Relaxed structures: Mo4ReS9Te

In Mo4ReS9Te, a fraction x of the Mo atoms was replaced by W. Every composition used one cell of 15 atoms with 4 of these sites, and the atoms and the lattice relaxed.

Mo4ReS9Te (Cm), spin-polarized, relaxed in HSE06+D3(BJ):
{"group": "Cm", "cell": {"a": 17.447, "b": 3.168, "c": 9.445, "beta": 95.97}, "sites": [["Mo", "2a", 0.0967, 0.5, 0.8015], ["Mo", "2a", 0.1992, 0, 0.5896], ["Mo", "2a", 0.3986, 0, 0.1994], ["Mo", "2a", 0.4997, 0.5, 0.0022], ["Re", "2a", 0.2972, 0.5, 0.3962], ["S", "2a", 0.0341, 0.5, 0.1876], ["S", "2a", 0.0976, 0.5, 0.5488], ["S", "2a", 0.1334, 0, 0.9855], ["S", "2a", 0.1975, 0, 0.3392], ["S", "2a", 0.2974, 0.5, 0.1471], ["S", "2a", 0.3345, 0, 0.5756], ["S", "2a", 0.3999, 0, 0.9491], ["S", "2a", 0.4325, 0.5, 0.384], ["S", "2a", 0.496, 0.5, 0.7489], ["Te", "2a", 0.2497, 0.5, 0.8073]]}

Mo3WReS9Te (Cm), spin-polarized, relaxed in rVV10:
{"group": "Cm", "cell": {"a": 18.227, "b": 3.275, "c": 9.833, "beta": 95.46}, "sites": [["Mo", "2a", 0.0967, 0.5, 0.8036], ["Mo", "2a", 0.1993, 0, 0.5898], ["Mo", "2a", 0.399, 0, 0.1982], ["Re", "2a", 0.2972, 0.5, 0.3949], ["S", "2a", 0.0322, 0.5, 0.1835], ["S", "2a", 0.1003, 0.5, 0.5543], ["S", "2a", 0.1307, 0, 0.9841], ["S", "2a", 0.2003, 0, 0.3436], ["S", "2a", 0.2999, 0.5, 0.1503], ["S", "2a", 0.3313, 0, 0.5693], ["S", "2a", 0.4019, 0, 0.9513], ["S", "2a", 0.4296, 0.5, 0.3801], ["S", "2a", 0.4982, 0.5, 0.7524], ["Te", "2a", 0.2476, 0.5, 0.8053], ["W", "2a", 0.4997, 0.5, 0.0014]]}

Mo3WReS9Te (Cm), spin-polarized, relaxed in HSE06+D3(BJ):
{"group": "Cm", "cell": {"a": 17.489, "b": 3.17, "c": 9.447, "beta": 95.89}, "sites": [["Mo", "2a", 0.0971, 0.5, 0.8014], ["Mo", "2a", 0.1991, 0, 0.5895], ["Mo", "2a", 0.3985, 0, 0.1996], ["Re", "2a", 0.2969, 0.5, 0.3966], ["S", "2a", 0.0341, 0.5, 0.1881], ["S", "2a", 0.0978, 0.5, 0.5488], ["S", "2a", 0.1336, 0, 0.9857], ["S", "2a", 0.1975, 0, 0.339], ["S", "2a", 0.2976, 0.5, 0.1476], ["S", "2a", 0.3343, 0, 0.5758], ["S", "2a", 0.3999, 0, 0.9487], ["S", "2a", 0.4319, 0.5, 0.3842], ["S", "2a", 0.4965, 0.5, 0.7485], ["Te", "2a", 0.2494, 0.5, 0.8067], ["W", "2a", 0, 0, 0.0019]]}

Mo2W2ReS9Te (Cm), spin-polarized, relaxed in rVV10:
{"group": "Cm", "cell": {"a": 18.22, "b": 3.281, "c": 9.832, "beta": 95.24}, "sites": [["Mo", "2a", 0.097, 0.5, 0.8034], ["Mo", "2a", 0.3987, 0, 0.1984], ["Re", "2a", 0.297, 0.5, 0.3957], ["S", "2a", 0.0318, 0.5, 0.1829], ["S", "2a", 0.1008, 0.5, 0.5536], ["S", "2a", 0.1306, 0, 0.9838], ["S", "2a", 0.1997, 0, 0.3434], ["S", "2a", 0.2997, 0.5, 0.151], ["S", "2a", 0.3319, 0, 0.57], ["S", "2a", 0.4019, 0, 0.9515], ["S", "2a", 0.4293, 0.5, 0.3798], ["S", "2a", 0.4986, 0.5, 0.7524], ["Te", "2a", 0.2477, 0.5, 0.8052], ["W", "2a", 0.1998, 0, 0.5897], ["W", "2a", 0.4995, 0.5, 0.0012]]}

Mo2W2ReS9Te (Cm), spin-polarized, relaxed in HSE06+D3(BJ):
{"group": "Cm", "cell": {"a": 17.499, "b": 3.185, "c": 9.444, "beta": 95.95}, "sites": [["Mo", "2a", 0.0971, 0.5, 0.802], ["Mo", "2a", 0.3984, 0, 0.1991], ["Re", "2a", 0.2966, 0.5, 0.3976], ["S", "2a", 0.0339, 0.5, 0.1876], ["S", "2a", 0.098, 0.5, 0.5485], ["S", "2a", 0.1333, 0, 0.9859], ["S", "2a", 0.1971, 0, 0.338], ["S", "2a", 0.298, 0.5, 0.1487], ["S", "2a", 0.335, 0, 0.5765], ["S", "2a", 0.4001, 0, 0.9482], ["S", "2a", 0.4312, 0.5, 0.3831], ["S", "2a", 0.4968, 0.5, 0.7485], ["Te", "2a", 0.2492, 0.5, 0.8074], ["W", "2a", 0.1994, 0, 0.5893], ["W", "2a", 0.4999, 0.5, 0.0017]]}

MoW3ReS9Te (Cm), spin-polarized, relaxed in rVV10:
{"group": "Cm", "cell": {"a": 18.192, "b": 3.28, "c": 9.846, "beta": 94.91}, "sites": [["Mo", "2a", 0.4989, 0.5, 0.0018], ["Re", "2a", 0.2974, 0.5, 0.3951], ["S", "2a", 0.0309, 0.5, 0.1834], ["S", "2a", 0.101, 0.5, 0.5541], ["S", "2a", 0.1306, 0, 0.9825], ["S", "2a", 0.1993, 0, 0.3439], ["S", "2a", 0.2993, 0.5, 0.1504], ["S", "2a", 0.3325, 0, 0.5695], ["S", "2a", 0.4011, 0, 0.9534], ["S", "2a", 0.4301, 0.5, 0.3792], ["S", "2a", 0.4988, 0.5, 0.7523], ["Te", "2a", 0.2487, 0.5, 0.8043], ["W", "2a", 0.0971, 0.5, 0.8027], ["W", "2a", 0.2003, 0, 0.5902], ["W", "2a", 0.398, 0, 0.1994]]}

MoW3ReS9Te (Cm), spin-polarized, relaxed in HSE06+D3(BJ):
{"group": "Cm", "cell": {"a": 17.487, "b": 3.186, "c": 9.452, "beta": 95.85}, "sites": [["Mo", "2a", 0.4993, 0.5, 0.0024], ["Re", "2a", 0.2966, 0.5, 0.3977], ["S", "2a", 0.0336, 0.5, 0.1873], ["S", "2a", 0.0982, 0.5, 0.5483], ["S", "2a", 0.1329, 0, 0.9856], ["S", "2a", 0.1968, 0, 0.3386], ["S", "2a", 0.2976, 0.5, 0.1479], ["S", "2a", 0.3353, 0, 0.5762], ["S", "2a", 0.3999, 0, 0.9488], ["S", "2a", 0.4319, 0.5, 0.3833], ["S", "2a", 0.4964, 0.5, 0.7487], ["Te", "2a", 0.2502, 0.5, 0.8071], ["W", "2a", 0.097, 0.5, 0.8014], ["W", "2a", 0.1998, 0, 0.5897], ["W", "2a", 0.3985, 0, 0.199]]}

W4ReS9Te (Cm), spin-polarized, relaxed in rVV10:
{"group": "Cm", "cell": {"a": 18.241, "b": 3.277, "c": 9.843, "beta": 94.71}, "sites": [["Re", "2a", 0.2971, 0.5, 0.3955], ["S", "2a", 0.031, 0.5, 0.183], ["S", "2a", 0.1011, 0.5, 0.5543], ["S", "2a", 0.1305, 0, 0.9832], ["S", "2a", 0.1994, 0, 0.3439], ["S", "2a", 0.2996, 0.5, 0.1505], ["S", "2a", 0.3322, 0, 0.5698], ["S", "2a", 0.4015, 0, 0.9524], ["S", "2a", 0.4296, 0.5, 0.3791], ["S", "2a", 0.4991, 0.5, 0.7523], ["Te", "2a", 0.2483, 0.5, 0.8044], ["W", "2a", 0.0973, 0.5, 0.803], ["W", "2a", 0.2002, 0, 0.5903], ["W", "2a", 0.3981, 0, 0.199], ["W", "2a", 0.4991, 0.5, 0.0014]]}

W4ReS9Te (Cm), spin-polarized, relaxed in HSE06+D3(BJ):
{"group": "Cm", "cell": {"a": 17.526, "b": 3.186, "c": 9.456, "beta": 95.78}, "sites": [["Re", "2a", 0.2965, 0.5, 0.3979], ["S", "2a", 0.0337, 0.5, 0.1877], ["S", "2a", 0.0982, 0.5, 0.5484], ["S", "2a", 0.1332, 0, 0.9858], ["S", "2a", 0.197, 0, 0.3386], ["S", "2a", 0.2977, 0.5, 0.1481], ["S", "2a", 0.3349, 0, 0.5762], ["S", "2a", 0.3999, 0, 0.9484], ["S", "2a", 0.4315, 0.5, 0.3836], ["S", "2a", 0.4967, 0.5, 0.7482], ["Te", "2a", 0.2499, 0.5, 0.8067], ["W", "2a", 0.0973, 0.5, 0.8014], ["W", "2a", 0.1997, 0, 0.5896], ["W", "2a", 0.3983, 0, 0.1993], ["W", "2a", 0.4996, 0.5, 0.0021]]}
